Relaxed structures: Na3SbO3

In Na3SbO3, every Na atom was replaced by Li, K or Ag. Each began in the structure of Na3SbO3, and the atoms and the lattice relaxed within its symmetry.

Li3SbO3 (I-43m), unstable to distortion according to a learned potential, relaxed in PBEsol (VASP):
{"group": "I-43m", "cell": {"a": 8.562}, "sites": [["Li", "24g", 0.0893, 0.3776, 0.6224], ["O", "24g", 0.1278, 0.1278, 0.6331], ["Sb", "8c", 0.1389, 0.1389, 0.8611]]}

Ag3SbO3 (I-43m), held on the lattice of Na3SbO3, relaxed in PBEsol (VASP):
{"group": "I-43m", "cell": {"a": 9.485}, "sites": [["Ag", "24g", 0.1116, 0.1116, 0.3792], ["O", "24g", 0.1376, 0.1376, 0.65], ["Sb", "8c", 0.1409, 0.1409, 0.8591]]}
